Relaxed structures from a DFT study of interstitial Ta in TiO2 (P42/mnm)

They can include metastable forms and reference structures, such as a clean host or a free molecule. Learned potentials proposed many of the starting structures, and made any amorphous part.

A periodic cell (O52TaTi26, charge +5), relaxed in r2SCAN:
79
Lattice="9.1927 0 -2.9531 0 4.5963 -8.8593 4.5963 9.1927 0" pbc="T T T"
Ti 6.995 6.885 -10.382
O 10.119 8.337 -10.401
O 8.295 10.089 -10.431
Ti 11.49 11.453 -10.355
O 8.319 5.47 -10.309
O 10.197 12.92 -10.33
Ti 9.155 9.252 -8.96
O 5.989 6.068 -8.892
O 3.252 7.717 -8.881
O 7.851 7.812 -8.907
Ti 4.475 9.154 -8.947
O 10.549 10.641 -8.898
O 5.958 10.656 -8.919
O 7.878 12.348 -8.854
Ti 4.783 4.614 -8.789
Ti 9.144 4.583 -8.791
O 1.4 5.974 -8.839
O 10.581 6.066 -8.823
O 12.457 12.338 -8.847
Ti 4.681 13.726 -8.787
Ti 6.854 7.111 -7.469
O 5.485 8.361 -7.462
O 10.157 8.413 -7.452
Ti 6.883 11.483 -7.476
O 3.681 5.434 -7.413
O 8.124 5.467 -7.39
Ti 2.213 6.917 -7.367
Ti 11.488 7.133 -7.448
O 12.856 10.023 -7.417
O 3.654 10.063 -7.432
O 8.269 10.065 -7.427
Ti 11.508 11.353 -7.427
O 0.945 3.721 -7.326
O 5.706 3.84 -7.26
O 3.278 7.75 -5.967
O 7.841 7.822 -5.957
Ti 4.565 9.23 -5.971
Ti 9.205 9.243 -5.981
O 5.973 10.569 -5.972
O 7.897 2.989 -5.925
O 3.267 3.088 -5.918
Ti 4.323 4.58 -5.9
Ti 7.296 4.713 -5.918
O 5.967 6.098 -5.911
O 10.521 6.268 -5.934
O 10.546 10.617 -5.92
O 5.725 3.864 -4.583
Ti 2.328 2.017 -4.52
O 8.14 5.48 -4.461
O 5.545 8.383 -4.469
Ti 6.97 2.115 -4.423
O 1.098 3.708 -4.449
O 10.283 3.704 -4.434
Ti 11.562 7.113 -4.409
Ti 6.949 7.152 -4.421
O 10.193 8.391 -4.447
O 8.31 10.008 -4.434
O 12.887 10.004 -4.409
O 3.512 5.333 -4.305
O 1.417 1.395 -2.955
O 3.298 3.096 -2.984
O 7.856 3.16 -3.009
Ta 1.925 4.498 -2.953
Ti 4.961 4.622 -3.02
Ti 9.209 4.645 -3.048
O 5.977 6.125 -2.978
O 10.576 6.068 -3.024
O 3.314 7.785 -2.981
O 5.977 1.454 -2.943
O 7.883 7.815 -2.95
O 12.49 7.756 -2.934
Ti 9.305 9.145 -2.926
Ti 4.642 9.193 -2.94
O 3.496 5.35 -1.649
O 5.574 3.772 -1.486
O 5.577 8.353 -1.482
O 3.767 0.816 -1.448
Ti 2.413 2.023 -1.406
Ti 6.941 6.949 -1.446

A periodic cell (O52TaTi26, charge +5), relaxed in HSE06:
79
Lattice="9.1927 0 -2.9531 0 4.5963 -8.8593 4.5963 9.1927 0" pbc="T T T"
Ti 6.9 4.568 -10.479
O 8.391 5.614 -10.325
Ti 6.855 7.285 -10.331
O 10.048 8.34 -10.329
O 8.238 10.094 -10.324
Ti 11.406 11.084 -10.302
O 9.907 12.793 -10.343
O 6.071 5.85 -9.035
O 12.183 12.516 -9.02
Ti 0.256 4.622 -8.916
O 3.14 7.84 -8.861
O 7.681 12.41 -8.857
Ta 4.372 4.659 -8.796
Ti 9.39 4.651 -8.817
O 1.444 6.014 -8.849
O 10.607 6.031 -8.839
O 7.724 7.843 -8.818
Ti 4.556 9.187 -8.826
Ti 9.121 9.218 -8.828
O 10.563 10.549 -8.782
O 5.953 10.58 -8.843
O 0.871 3.704 -7.37
O 5.42 3.704 -7.381
O 8.288 5.497 -7.393
Ti 11.493 6.971 -7.372
Ti 2.257 7.054 -7.365
O 5.432 8.251 -7.401
O 10.022 8.294 -7.375
O 3.692 10.063 -7.358
O 8.269 10.109 -7.37
O 12.892 10.156 -7.404
Ti 11.517 11.582 -7.372
O 3.667 5.575 -7.322
Ti 6.921 6.856 -7.312
Ti 6.854 11.429 -7.341
O 3.129 3.211 -5.904
O 7.722 3.21 -5.881
Ti 9.123 4.668 -5.891
O 5.976 5.973 -5.913
O 10.565 6.032 -5.881
O 3.144 7.848 -5.881
O 7.72 7.775 -5.922
O 12.313 7.845 -5.887
Ti 4.674 9.118 -5.865
Ti 9.211 9.182 -5.932
O 5.972 10.586 -5.903
O 10.59 10.608 -5.917
Ti 4.594 4.489 -5.801
Ti 6.853 2.239 -4.456
Ti 11.401 6.94 -4.476
O 8.25 10.125 -4.458
O 8.304 0.929 -4.4
Ti 2.241 2.313 -4.426
O 0.833 3.696 -4.413
O 5.408 3.661 -4.38
O 10.008 3.715 -4.426
O 3.67 5.526 -4.431
O 8.258 5.52 -4.43
Ti 6.784 6.857 -4.441
O 5.431 8.289 -4.406
O 9.991 8.315 -4.416
O 3.111 3.247 -2.955
O 7.717 3.259 -2.988
Ti 9.107 4.627 -2.968
O 5.943 5.979 -2.95
O 10.552 5.97 -2.989
O 7.675 7.786 -2.959
Ti 8.881 9.152 -3.042
Ti 4.497 9.311 -2.955
O 1.373 1.426 -2.949
Ti 4.415 4.703 -2.937
O 6.104 1.267 -2.818
O 12.216 7.933 -2.816
O 3.638 0.945 -1.513
Ti 2.202 2.424 -1.514
O 5.394 3.74 -1.48
Ti 6.779 6.802 -1.477
O 5.44 8.284 -1.501
O 3.655 5.566 -1.441

A periodic cell (O52TaTi26, charge +4, net moment 1 μB), relaxed in HSE06:
79
Lattice="9.1927 0 -2.9531 0 4.5963 -8.8593 4.5963 9.1927 0" pbc="T T T"
Ti 6.886 4.574 -10.404
O 8.435 5.625 -10.33
Ti 6.878 7.215 -10.346
O 10.031 8.323 -10.336
O 8.249 10.104 -10.328
Ti 11.4 11.192 -10.321
O 9.87 12.774 -10.337
O 6.048 5.846 -9.01
O 12.225 12.525 -8.969
Ti 0.214 4.604 -8.905
O 1.442 6.001 -8.857
O 3.135 7.831 -8.862
O 7.667 12.404 -8.853
Ti 9.375 4.649 -8.826
Ta 4.351 4.652 -8.792
O 10.613 6.026 -8.835
O 7.723 7.842 -8.824
Ti 4.553 9.185 -8.822
Ti 9.141 9.225 -8.839
O 5.955 10.574 -8.85
O 10.57 10.551 -8.794
O 0.866 3.687 -7.372
O 5.415 3.698 -7.386
O 8.294 5.508 -7.393
Ti 11.486 6.941 -7.357
Ti 2.245 7.049 -7.364
O 5.429 8.254 -7.399
O 10.027 8.292 -7.377
O 3.685 10.074 -7.367
O 8.269 10.102 -7.375
O 12.888 10.151 -7.404
Ti 11.508 11.584 -7.375
O 3.653 5.568 -7.317
Ti 6.922 6.879 -7.318
Ti 6.851 11.419 -7.334
O 3.131 3.205 -5.907
O 7.724 3.212 -5.887
Ti 9.123 4.671 -5.897
O 5.974 5.975 -5.916
O 10.572 6.034 -5.881
O 3.136 7.844 -5.885
O 7.719 7.78 -5.924
O 12.325 7.843 -5.893
Ti 4.626 9.138 -5.88
Ti 9.228 9.193 -5.936
O 5.966 10.585 -5.899
O 10.583 10.604 -5.919
Ti 4.597 4.508 -5.799
O 8.247 10.118 -4.462
O 8.304 0.932 -4.413
Ti 6.86 2.225 -4.438
Ti 2.243 2.32 -4.425
O 0.848 3.704 -4.409
O 5.41 3.662 -4.387
O 10.01 3.715 -4.43
O 3.677 5.516 -4.425
O 8.258 5.524 -4.436
Ti 6.779 6.879 -4.442
Ti 11.436 6.957 -4.447
O 5.425 8.291 -4.42
O 9.996 8.308 -4.422
O 1.372 1.422 -2.954
O 3.117 3.236 -2.952
O 7.718 3.262 -2.997
Ti 9.112 4.645 -2.977
O 5.947 5.979 -2.955
O 10.558 5.968 -2.998
O 7.674 7.792 -2.967
Ti 8.91 9.16 -3.047
Ti 4.51 9.298 -2.965
O 6.079 1.274 -2.854
Ti 4.437 4.665 -2.92
O 12.252 7.932 -2.862
O 3.642 0.949 -1.514
Ti 2.188 2.409 -1.502
O 5.409 3.726 -1.479
Ti 6.776 6.804 -1.484
O 5.444 8.286 -1.506
O 3.663 5.556 -1.448

A periodic cell (O52TaTi26, charge +1), relaxed in HSE06:
79
Lattice="9.1927 0 -2.9531 0 4.5963 -8.8593 4.5963 9.1927 0" pbc="T T T"
Ti 6.883 6.984 -10.354
O 8.279 10.007 -10.371
O 10.197 12.899 -10.42
O 8.213 5.495 -10.254
O 10.132 8.388 -10.309
Ti 11.534 11.415 -10.323
Ti 4.972 4.473 -8.87
Ta 2.316 4.602 -8.86
O 6.016 6.032 -8.853
O 10.597 6.035 -8.86
O 1.158 6.275 -8.865
O 3.236 7.775 -8.864
O 7.807 7.8 -8.863
Ti 4.605 9.197 -8.863
Ti 9.204 9.182 -8.852
O 5.983 10.619 -8.86
O 8.059 12.118 -8.859
O 12.444 12.357 -8.877
Ti 9.253 4.62 -8.819
O 10.6 10.643 -8.845
O 1 3.819 -7.484
O 3.623 5.381 -7.481
O 8.31 5.494 -7.409
Ti 6.933 6.925 -7.371
Ti 2.284 7.017 -7.359
O 5.524 8.321 -7.387
O 10.123 8.316 -7.387
O 3.714 10.061 -7.379
O 12.928 10.077 -7.363
Ti 6.94 11.377 -7.359
Ti 11.596 11.465 -7.38
O 5.61 3.722 -7.311
O 8.294 10.004 -7.347
O 3.22 3.177 -5.914
O 7.816 3.191 -5.894
Ti 4.583 4.601 -5.895
Ti 9.153 4.6 -5.904
O 5.978 6.027 -5.935
O 10.595 6.041 -5.916
O 3.234 7.805 -5.879
O 7.816 7.76 -5.901
Ti 4.643 9.155 -5.911
Ti 9.252 9.197 -5.91
O 6.003 10.59 -5.873
O 10.592 10.609 -5.923
O 5.483 3.722 -4.455
O 10.117 3.795 -4.474
O 12.8 10.078 -4.507
Ti 2.312 2.306 -4.433
Ti 6.81 2.332 -4.432
O 0.907 3.72 -4.434
O 3.706 5.504 -4.448
O 8.286 5.485 -4.432
Ti 2.32 6.906 -4.414
Ti 6.897 6.893 -4.447
Ti 11.474 6.88 -4.446
O 5.511 8.297 -4.417
O 10.1 8.305 -4.408
O 8.311 10.078 -4.43
O 1.4 1.427 -2.95
O 3.216 3.211 -2.991
O 7.811 3.157 -2.972
Ti 4.571 4.641 -2.954
Ti 9.212 4.621 -2.968
O 5.983 5.995 -2.988
O 10.604 6 -2.955
O 7.814 7.766 -2.959
O 12.394 7.765 -2.964
Ti 4.633 9.202 -2.968
Ti 9.156 9.183 -2.993
Ti 8.841 0.135 -2.947
O 5.964 1.442 -2.94
O 3.237 7.771 -2.931
Ti 2.275 2.421 -1.506
O 5.504 3.738 -1.485
O 3.695 5.477 -1.476
Ti 6.934 6.78 -1.506
O 3.625 0.787 -1.382
O 5.599 8.418 -1.381

A periodic cell (O52TaTi26, charge +2, net moment 1 μB), relaxed in HSE06:
79
Lattice="9.1927 0 -2.9531 0 4.5963 -8.8593 4.5963 9.1927 0" pbc="T T T"
Ti 6.888 6.978 -10.365
O 8.275 10.006 -10.363
O 10.188 12.904 -10.415
O 8.221 5.49 -10.262
O 10.135 8.387 -10.318
Ti 11.522 11.418 -10.31
Ti 4.955 4.491 -8.869
Ta 2.316 4.601 -8.862
O 6.011 6.042 -8.854
O 10.598 6.051 -8.873
O 1.209 6.242 -8.864
O 3.238 7.785 -8.862
O 7.813 7.799 -8.866
Ti 4.606 9.198 -8.861
O 5.982 10.609 -8.861
O 8.012 12.146 -8.86
O 12.446 12.355 -8.877
Ti 9.271 4.633 -8.834
Ti 9.216 9.157 -8.832
O 10.599 10.637 -8.842
O 1.033 3.81 -7.483
O 3.583 5.388 -7.477
O 8.315 5.493 -7.415
Ti 6.917 6.926 -7.385
O 5.525 8.326 -7.383
O 10.126 8.313 -7.381
O 3.711 10.058 -7.375
O 12.93 10.081 -7.359
Ti 11.591 11.479 -7.389
O 5.601 3.724 -7.315
Ti 2.295 7.089 -7.323
O 8.296 10.001 -7.349
Ti 6.936 11.305 -7.338
O 3.218 3.158 -5.926
O 7.815 3.194 -5.895
Ti 4.579 4.587 -5.894
Ti 9.129 4.6 -5.929
O 5.977 6.032 -5.937
O 10.592 6.038 -5.91
O 3.236 7.808 -5.873
O 7.819 7.761 -5.907
Ti 4.631 9.159 -5.907
Ti 9.282 9.199 -5.884
O 5.997 10.586 -5.874
O 10.595 10.606 -5.921
O 5.479 3.72 -4.459
O 10.117 3.794 -4.469
Ti 6.906 6.926 -4.483
O 12.809 10.077 -4.5
Ti 2.315 2.305 -4.437
Ti 6.816 2.322 -4.426
O 0.913 3.726 -4.436
O 3.698 5.495 -4.449
O 8.282 5.487 -4.437
Ti 2.316 6.879 -4.377
Ti 11.491 6.872 -4.431
O 5.518 8.305 -4.414
O 10.097 8.305 -4.4
O 8.304 10.074 -4.427
O 3.218 3.213 -2.991
O 7.812 3.162 -2.974
Ti 4.588 4.641 -2.958
Ti 9.195 4.644 -2.991
O 5.979 5.991 -2.993
O 10.597 5.998 -2.952
O 12.4 7.755 -2.962
Ti 4.638 9.221 -2.972
Ti 9.143 9.17 -2.983
Ti 8.852 0.112 -2.947
O 1.403 1.45 -2.939
O 5.963 1.444 -2.939
O 3.238 7.766 -2.927
O 7.813 7.751 -2.946
Ti 2.282 2.494 -1.525
O 5.506 3.741 -1.488
O 3.692 5.472 -1.479
Ti 6.92 6.712 -1.543
O 3.59 0.797 -1.385
O 5.635 8.413 -1.385

A periodic cell (O52TaTi26, charge +5), relaxed in DD-RSH-CAM:
79
Lattice="9.1927 0 -2.9531 0 4.5963 -8.8593 4.5963 9.1927 0" pbc="T T T"
Ti 6.897 4.573 -10.473
O 8.4 5.597 -10.324
Ti 6.841 7.278 -10.336
O 10.051 8.348 -10.332
O 8.23 10.084 -10.325
Ti 11.418 11.089 -10.304
O 9.904 12.809 -10.35
O 6.072 5.844 -9.043
O 12.167 12.508 -9.027
Ti 0.255 4.635 -8.909
O 3.142 7.836 -8.862
O 7.683 12.403 -8.857
Ta 4.361 4.656 -8.796
Ti 9.397 4.667 -8.817
O 1.443 6.022 -8.849
O 10.608 6.044 -8.84
O 7.722 7.834 -8.827
Ti 4.555 9.189 -8.827
Ti 9.119 9.214 -8.831
O 10.559 10.55 -8.793
O 5.952 10.586 -8.841
O 0.883 3.717 -7.37
O 5.416 3.709 -7.381
O 8.293 5.496 -7.394
Ti 11.491 6.974 -7.365
Ti 2.26 7.059 -7.366
O 5.436 8.262 -7.399
O 10.022 8.304 -7.375
O 3.688 10.051 -7.358
O 8.267 10.101 -7.374
O 12.891 10.149 -7.399
Ti 11.495 11.565 -7.374
O 3.664 5.57 -7.327
Ti 6.927 6.864 -7.312
Ti 6.853 11.431 -7.337
O 3.132 3.202 -5.9
O 7.724 3.202 -5.89
Ti 9.127 4.661 -5.895
O 5.978 5.975 -5.916
O 10.563 6.039 -5.879
O 3.145 7.842 -5.881
O 7.722 7.768 -5.922
O 12.312 7.84 -5.882
Ti 4.666 9.124 -5.861
Ti 9.209 9.195 -5.928
O 5.972 10.589 -5.9
O 10.589 10.612 -5.916
Ti 4.589 4.497 -5.802
Ti 6.878 2.246 -4.458
Ti 11.396 6.938 -4.47
O 8.245 10.114 -4.451
O 8.309 0.925 -4.404
Ti 2.243 2.313 -4.422
O 0.84 3.706 -4.418
O 5.411 3.668 -4.386
O 10.009 3.721 -4.425
O 3.67 5.522 -4.428
O 8.256 5.51 -4.432
Ti 6.783 6.851 -4.444
O 5.431 8.29 -4.409
O 9.986 8.319 -4.415
O 3.111 3.244 -2.952
O 7.717 3.257 -2.984
Ti 9.11 4.633 -2.968
O 10.551 5.973 -2.983
O 7.672 7.777 -2.961
Ti 8.879 9.136 -3.038
Ti 4.509 9.297 -2.956
O 1.371 1.432 -2.948
Ti 4.421 4.697 -2.944
O 5.94 5.986 -2.948
O 6.123 1.275 -2.814
O 12.204 7.927 -2.807
O 3.633 0.934 -1.514
Ti 2.203 2.424 -1.514
O 5.398 3.752 -1.478
Ti 6.777 6.803 -1.476
O 5.445 8.291 -1.49
O 3.654 5.557 -1.444

A periodic cell (O52TaTi26, charge +4, net moment 1 μB), relaxed in DD-RSH-CAM:
79
Lattice="9.1927 0 -2.9531 0 4.5963 -8.8593 4.5963 9.1927 0" pbc="T T T"
Ti 6.875 4.589 -10.391
Ti 6.854 7.211 -10.35
O 8.446 5.598 -10.331
O 10.039 8.33 -10.334
O 8.239 10.095 -10.331
Ti 11.433 11.182 -10.324
O 9.867 12.794 -10.348
O 6.038 5.859 -9.009
O 12.217 12.503 -8.972
Ti 0.213 4.616 -8.897
O 1.44 6.007 -8.86
O 3.138 7.829 -8.859
O 7.673 12.4 -8.85
Ta 4.348 4.649 -8.804
Ti 9.384 4.666 -8.827
O 10.613 6.037 -8.833
O 7.722 7.832 -8.833
Ti 4.558 9.185 -8.829
Ti 9.135 9.221 -8.841
O 5.954 10.582 -8.849
O 10.566 10.559 -8.817
O 0.885 3.699 -7.37
O 5.412 3.704 -7.386
O 8.295 5.504 -7.394
Ti 2.247 7.052 -7.365
O 5.433 8.268 -7.396
O 10.026 8.306 -7.377
O 3.679 10.062 -7.37
O 8.268 10.097 -7.379
O 12.889 10.139 -7.394
Ti 11.497 11.567 -7.375
O 3.646 5.555 -7.324
Ti 6.922 6.881 -7.323
Ti 11.483 6.948 -7.347
Ti 6.848 11.417 -7.331
O 3.135 3.197 -5.903
O 7.726 3.204 -5.901
Ti 9.129 4.664 -5.902
O 5.972 5.978 -5.919
O 10.57 6.041 -5.879
O 3.14 7.836 -5.887
O 7.721 7.772 -5.926
O 12.324 7.837 -5.885
Ti 4.621 9.138 -5.873
Ti 9.221 9.207 -5.933
O 5.967 10.589 -5.896
O 10.581 10.608 -5.914
Ti 4.596 4.514 -5.802
Ti 6.782 6.87 -4.452
O 8.24 10.105 -4.451
O 8.305 0.925 -4.413
Ti 6.872 2.232 -4.438
Ti 2.246 2.319 -4.421
O 0.856 3.713 -4.417
O 5.41 3.672 -4.397
O 10.013 3.724 -4.427
O 3.672 5.513 -4.422
O 8.259 5.513 -4.434
Ti 11.435 6.96 -4.438
O 5.428 8.294 -4.423
O 9.992 8.317 -4.421
O 3.118 3.236 -2.951
O 7.719 3.256 -2.988
Ti 9.113 4.642 -2.973
O 5.944 5.989 -2.954
O 10.556 5.974 -2.982
O 7.672 7.782 -2.972
Ti 8.905 9.14 -3.04
Ti 4.52 9.286 -2.957
O 6.083 1.297 -2.86
O 1.367 1.429 -2.949
Ti 4.443 4.663 -2.933
O 12.246 7.916 -2.853
O 3.625 0.938 -1.518
Ti 2.192 2.415 -1.503
O 5.416 3.74 -1.477
O 3.661 5.546 -1.453
Ti 6.776 6.806 -1.485
O 5.452 8.295 -1.491

A periodic cell (O52TaTi26, charge +1), relaxed in DD-RSH-CAM:
79
Lattice="9.1927 0 -2.9531 0 4.5963 -8.8593 4.5963 9.1927 0" pbc="T T T"
Ti 6.882 6.978 -10.355
O 8.285 10.013 -10.37
O 10.186 12.897 -10.411
O 8.225 5.498 -10.266
O 10.124 8.384 -10.306
Ti 11.533 11.421 -10.321
Ti 4.956 4.488 -8.87
Ta 2.311 4.604 -8.863
O 6.026 6.03 -8.855
O 10.603 6.036 -8.858
O 1.168 6.285 -8.864
O 3.227 7.783 -8.864
O 7.797 7.802 -8.864
Ti 4.607 9.197 -8.863
Ti 9.202 9.179 -8.853
O 5.99 10.612 -8.86
O 8.046 12.113 -8.858
O 12.435 12.364 -8.876
Ti 9.247 4.629 -8.821
O 10.607 10.635 -8.846
O 0.992 3.817 -7.479
O 3.628 5.382 -7.48
O 8.318 5.495 -7.407
Ti 6.932 6.926 -7.369
Ti 2.279 7.012 -7.364
O 5.516 8.319 -7.385
O 10.119 8.312 -7.386
O 3.722 10.065 -7.379
O 12.931 10.079 -7.36
Ti 6.944 11.38 -7.362
Ti 11.588 11.465 -7.383
O 5.6 3.718 -7.32
O 8.302 10.006 -7.347
O 3.214 3.175 -5.913
O 7.809 3.191 -5.897
Ti 4.586 4.595 -5.897
Ti 9.158 4.6 -5.901
O 5.984 6.025 -5.934
O 10.605 6.036 -5.915
O 3.226 7.809 -5.876
O 7.806 7.763 -5.902
Ti 4.642 9.159 -5.908
Ti 9.248 9.197 -5.915
O 6.01 10.584 -5.874
O 10.601 10.608 -5.921
O 5.479 3.721 -4.457
O 10.108 3.794 -4.471
O 12.811 10.081 -4.499
Ti 2.31 2.305 -4.434
Ti 6.819 2.332 -4.432
O 0.898 3.722 -4.437
O 3.715 5.5 -4.449
O 8.291 5.487 -4.431
Ti 2.325 6.909 -4.417
Ti 6.892 6.89 -4.443
Ti 11.475 6.878 -4.449
O 5.504 8.298 -4.415
O 10.093 8.304 -4.411
O 8.32 10.077 -4.427
O 1.407 1.432 -2.952
O 3.207 3.216 -2.992
O 7.803 3.163 -2.971
Ti 4.573 4.637 -2.956
Ti 9.212 4.624 -2.962
O 5.992 5.99 -2.988
O 10.614 5.997 -2.954
O 7.808 7.763 -2.959
O 12.385 7.769 -2.963
Ti 4.634 9.208 -2.968
Ti 9.161 9.172 -2.994
Ti 8.863 0.12 -2.948
O 5.975 1.434 -2.942
O 3.235 7.775 -2.93
Ti 2.271 2.417 -1.502
O 5.496 3.733 -1.485
O 3.703 5.479 -1.478
Ti 6.937 6.787 -1.5
O 3.632 0.788 -1.387
O 5.591 8.416 -1.385

A periodic cell (O52TaTi26, charge +2, net moment 1 μB), relaxed in DD-RSH-CAM:
79
Lattice="9.1927 0 -2.9531 0 4.5963 -8.8593 4.5963 9.1927 0" pbc="T T T"
O 10.186 12.883 -10.477
O 8.334 9.98 -10.358
O 8.234 5.499 -10.29
Ti 6.856 6.99 -10.345
O 10.147 8.355 -10.328
Ti 11.484 11.399 -10.281
Ti 4.994 4.475 -8.876
Ta 2.365 4.561 -8.876
O 6.058 6.09 -8.863
O 10.61 6.061 -8.874
O 1.331 6.189 -8.862
O 3.229 7.816 -8.863
O 7.826 7.815 -8.868
Ti 4.625 9.237 -8.855
O 5.957 10.605 -8.864
O 8.054 12.159 -8.861
O 12.404 12.366 -8.877
Ti 9.296 4.695 -8.822
Ti 9.18 9.148 -8.82
O 10.604 10.63 -8.834
O 0.996 3.887 -7.538
O 3.548 5.368 -7.486
O 8.325 5.5 -7.415
Ti 6.895 6.938 -7.378
O 5.526 8.349 -7.376
O 10.152 8.298 -7.382
O 3.714 10.065 -7.362
Ti 6.917 11.327 -7.351
Ti 11.572 11.509 -7.379
O 5.604 3.715 -7.253
Ti 2.31 7.153 -7.314
O 8.346 9.972 -7.348
O 12.918 10.073 -7.337
O 5.969 6.043 -5.953
O 3.204 3.163 -5.888
O 7.829 3.189 -5.893
Ti 4.565 4.536 -5.879
Ti 9.115 4.574 -5.948
O 10.608 6.019 -5.924
O 3.251 7.799 -5.88
O 7.806 7.768 -5.906
Ti 4.666 9.21 -5.896
Ti 9.284 9.208 -5.923
O 10.614 10.596 -5.906
O 5.975 10.562 -5.787
O 0.903 3.74 -4.46
O 5.466 3.706 -4.462
O 10.112 3.776 -4.474
O 3.693 5.48 -4.454
O 8.297 5.484 -4.452
Ti 11.452 6.812 -4.46
Ti 6.882 6.917 -4.498
O 12.817 10.08 -4.464
Ti 2.335 2.268 -4.435
Ti 6.81 2.315 -4.4
Ti 2.347 6.902 -4.375
O 5.497 8.313 -4.386
O 10.094 8.278 -4.409
O 8.324 10.073 -4.43
O 5.962 5.963 -3.072
O 3.223 3.202 -2.973
O 7.801 3.184 -2.986
Ti 4.629 4.693 -2.964
Ti 9.143 4.654 -2.975
O 10.605 5.968 -2.96
O 12.381 7.728 -2.965
O 7.803 7.754 -2.992
Ti 9.148 9.085 -3.02
Ti 4.635 9.258 -2.975
O 5.989 1.441 -2.939
O 1.403 1.46 -2.924
O 3.235 7.759 -2.916
Ti 13.337 9.224 -2.937
Ti 2.284 2.568 -1.549
O 5.509 3.755 -1.488
O 3.695 5.474 -1.484
Ti 6.91 6.738 -1.526
O 3.553 0.773 -1.385
O 5.593 8.48 -1.327

A periodic cell (O52TaTi26, charge +3), relaxed in HSE06:
79
Lattice="9.1927 0 -2.9531 0 4.5963 -8.8593 4.5963 9.1927 0" pbc="T T T"
Ti 6.873 4.61 -10.385
O 8.455 5.645 -10.329
Ti 6.956 7.099 -10.347
O 10.014 8.313 -10.336
O 8.25 10.112 -10.329
Ti 11.4 11.252 -10.326
O 9.867 12.771 -10.336
O 6.027 5.834 -8.97
O 12.228 12.542 -8.953
O 1.437 5.995 -8.864
O 3.125 7.829 -8.854
Ti 4.792 13.767 -8.904
Ti 9.372 4.645 -8.821
Ta 4.344 4.665 -8.789
O 10.61 6.024 -8.828
O 7.74 7.853 -8.774
Ti 4.571 9.165 -8.846
Ti 9.144 9.207 -8.83
O 5.959 10.575 -8.845
O 10.571 10.555 -8.799
O 7.665 12.409 -8.849
O 0.859 3.686 -7.371
O 5.402 3.695 -7.378
O 8.297 5.516 -7.391
Ti 2.237 7.052 -7.362
O 5.422 8.259 -7.391
O 10.035 8.303 -7.371
O 3.68 10.086 -7.373
O 8.271 10.115 -7.371
O 12.883 10.154 -7.398
Ti 11.47 11.588 -7.382
O 3.638 5.565 -7.31
Ti 6.921 6.917 -7.323
Ti 11.508 6.91 -7.341
Ti 6.863 11.41 -7.331
O 3.127 3.209 -5.903
O 7.728 3.223 -5.902
Ti 9.083 4.649 -5.905
O 5.965 5.973 -5.902
O 10.577 6.037 -5.882
O 3.13 7.846 -5.89
O 7.711 7.786 -5.917
O 12.331 7.842 -5.894
Ti 4.581 9.179 -5.901
Ti 9.259 9.211 -5.931
O 5.965 10.588 -5.896
O 10.58 10.605 -5.926
Ti 4.595 4.538 -5.783
Ti 6.758 6.897 -4.451
O 8.24 10.115 -4.459
O 8.306 0.933 -4.424
Ti 6.881 2.225 -4.408
Ti 2.255 2.322 -4.424
O 0.856 3.711 -4.407
O 5.405 3.657 -4.394
O 10.017 3.723 -4.434
O 3.677 5.517 -4.412
O 8.26 5.536 -4.442
Ti 11.439 6.927 -4.446
O 5.417 8.298 -4.431
O 9.992 8.303 -4.426
Ti 8.915 9.149 -3.05
O 1.367 1.42 -2.952
O 3.116 3.23 -2.95
O 7.732 3.278 -3.048
Ti 9.095 4.657 -2.979
O 5.948 5.982 -2.957
O 10.558 5.974 -3.002
O 7.671 7.795 -2.963
Ti 4.513 9.287 -2.977
O 6.069 1.259 -2.898
Ti 4.484 4.606 -2.887
O 12.264 7.956 -2.869
O 3.647 0.948 -1.516
Ti 2.163 2.405 -1.495
O 5.41 3.731 -1.471
O 3.662 5.551 -1.453
Ti 6.779 6.792 -1.482
O 5.449 8.282 -1.502

A periodic cell (O52TaTi26, charge +3), relaxed in DD-RSH-CAM:
79
Lattice="9.1927 0 -2.9531 0 4.5963 -8.8593 4.5963 9.1927 0" pbc="T T T"
Ti 6.875 4.593 -10.379
O 8.448 5.643 -10.33
Ti 6.927 7.108 -10.345
O 10.021 8.32 -10.336
O 8.255 10.107 -10.33
Ti 11.385 11.285 -10.33
O 9.866 12.761 -10.339
O 6.033 5.842 -8.977
Ti 0.184 4.605 -8.903
O 1.437 6.003 -8.865
O 3.129 7.825 -8.856
O 12.237 12.541 -8.943
Ta 4.351 4.643 -8.791
Ti 9.357 4.644 -8.821
O 10.61 6.031 -8.83
O 7.729 7.841 -8.806
Ti 4.556 9.182 -8.829
Ti 9.143 9.222 -8.841
O 5.961 10.58 -8.849
O 10.565 10.559 -8.799
O 7.665 12.4 -8.845
O 0.858 3.696 -7.373
O 5.405 3.701 -7.378
O 8.296 5.516 -7.386
Ti 2.237 7.046 -7.36
O 5.425 8.268 -7.389
O 10.029 8.304 -7.37
O 3.678 10.079 -7.374
O 8.267 10.103 -7.372
O 12.883 10.15 -7.394
Ti 11.477 11.559 -7.379
O 3.638 5.556 -7.32
Ti 6.92 6.901 -7.327
Ti 11.486 6.915 -7.347
Ti 6.851 11.419 -7.33
O 3.128 3.201 -5.902
O 7.725 3.211 -5.897
Ti 9.109 4.659 -5.895
O 5.968 5.981 -5.91
O 10.575 6.037 -5.883
O 3.129 7.836 -5.889
O 7.714 7.781 -5.921
O 12.33 7.836 -5.893
Ti 4.581 9.175 -5.905
Ti 9.234 9.206 -5.935
O 5.964 10.595 -5.896
O 10.581 10.606 -5.917
Ti 4.591 4.541 -5.784
O 8.24 10.108 -4.453
O 8.31 0.93 -4.425
Ti 6.883 2.244 -4.429
Ti 2.248 2.323 -4.42
O 0.859 3.716 -4.411
O 5.413 3.663 -4.397
O 10.016 3.72 -4.433
O 3.68 5.508 -4.411
O 8.258 5.521 -4.44
Ti 6.775 6.903 -4.446
Ti 11.439 6.945 -4.438
O 5.419 8.301 -4.434
O 9.994 8.306 -4.428
O 1.37 1.426 -2.951
O 7.726 3.261 -3.01
Ti 9.113 4.651 -2.975
O 5.952 5.99 -2.954
O 10.557 5.973 -3.005
O 7.674 7.792 -2.97
Ti 8.931 9.161 -3.047
Ti 4.518 9.269 -2.974
O 6.068 1.265 -2.882
O 3.12 3.228 -2.948
Ti 4.483 4.615 -2.892
O 12.259 7.948 -2.88
O 3.647 0.938 -1.513
Ti 2.179 2.402 -1.496
O 5.42 3.724 -1.472
O 3.67 5.542 -1.455
Ti 6.777 6.807 -1.487
O 5.453 8.292 -1.496
